Crystal record: Co4OF6 (Ccce)

The starting structure is that of Cd4OF6 (P42/nmc), with Cd replaced by Co.

VASP relaxed the atoms and the lattice in PBE+U, with PBE PAW potentials (O, F, Co), a 520 eV cutoff, Gaussian smearing of 0.05 eV, U = 3.32 eV on Co d and 3×3×5 k-points along the computed cell's own vectors. r2SCAN was run once at that geometry, with no U, from the same starting spins. The spins are collinear and spin–orbit coupling is left out, so no moment has an orbital part. An atom's moment is the part within a sphere round it, so the atoms' moments needn't add up to the cell's. In a test, such moments on V to Ni lay typically 0.2 to 0.4 μB from measured ordered moments. In a test, a search of spin orders like the one below ended with antiparallel spins for three in four known antiferromagnets, and with parallel ones for seven in eight ferromagnets.

Computing times, on virtual CPUs of a shared server
Method | k-points | Work | Runs | Total CPU time
PBE+U (VASP) | 3×3×5 | 1 cell of 22 atoms, relaxed | 7 | 2.1 h
r2SCAN (VASP) | 3×3×5 | 1 cell of 22 atoms, fixed geometry | 1 | 43 min
A total includes any relaxation, mostly from another method's geometry, and further runs for band edges, spin states, other properties or references, whose cells and meshes can differ.

The relaxed crystal lies within 0.1 Å of the higher symmetry P42/nmc. In a test of crystals so near a higher symmetry, about one in twenty had stopped over 1 meV per atom short of its minimum. The PBE+U formation energy is against the pure elements, each relaxed by the same method but with no U on Co. It includes the fitted corrections of Wang et al. (2021) that the Materials Project uses: −0.687 eV for each O, −0.462 eV for each F and −1.638 eV for each Co. In a test on known compounds, such values lay typically 0.05 eV per atom from measured enthalpies, and over 0.18 in one case of ten. It doesn't show whether the crystal is stable against other compounds.

The crystal is orthorhombic (Ccce). Its 22-atom cell in POSCAR format:
Co4OF6
1.0
6.9899 -0.009 0
-0.009 6.9899 0
0 0 5.004
O F Co
2 12 8
Direct
0.5 0.5 0
0 0 0.5
0.5 0 0.9308
0.5 0 0.4308
0 0.5 0.5692
0 0.5 0.0692
0.7893 0.7893 0
0.2879 0.7121 0.5
0.2893 0.2893 0.5
0.7879 0.2121 0
0.2121 0.7879 0
0.7107 0.7107 0.5
0.2107 0.2107 0
0.7121 0.2879 0.5
0.5001 0.2494 0.1997
0.4999 0.7506 0.1997
0.2506 0.9999 0.6997
0.7494 0.0001 0.6997
0.2494 0.5001 0.8003
0.9999 0.2506 0.3003
0.0001 0.7494 0.3003
0.7506 0.4999 0.8003

Spin moments in μB, in the same order of atoms:
PBE+U: 0.00 0.00 0.00 0.00 0.00 0.00 0.00 −0.01 0.00 −0.01 0.01 0.00 0.00 0.01 2.77 −2.77 2.77 −2.77 −2.77 −2.77 2.77 2.77
r2SCAN: 0.00 0.00 0.00 0.00 0.00 0.00 0.00 −0.02 0.00 −0.02 0.02 0.00 0.00 0.02 2.73 −2.73 2.73 −2.73 −2.73 −2.73 2.73 2.73

Property | Method and value
Net spin moment of the 22-atom cell | PBE+U gives 0.00 μB, r2SCAN gives 0.00 μB
Formation energy | PBE+U gives −2.120 eV/atom
Volume | PBE+U gives 11.11 Å³ per atom

In PBE+U the state given has antiparallel spins that cancel, and a gap at the computed k-points. Its spins started with sizes of 4 μB on Co. The crystal was first relaxed from a start with parallel spins, and two other patterns of signs were then tried at that geometry. The lower lay 23 meV per atom of Co below the first state, so it was relaxed in its turn and is the one given. The first had parallel spins, with a net moment of 24.00 μB for this cell. An order that wasn't tried may lie lower. The relaxation kept the symmetry of the atoms and their starting spins. Any distortions of under 0.02 Å were then averaged out. The crystal started in the space group P42/nmc and ended in Ccce. That change may belong to this one state at 0 K, and need not be seen in a sample.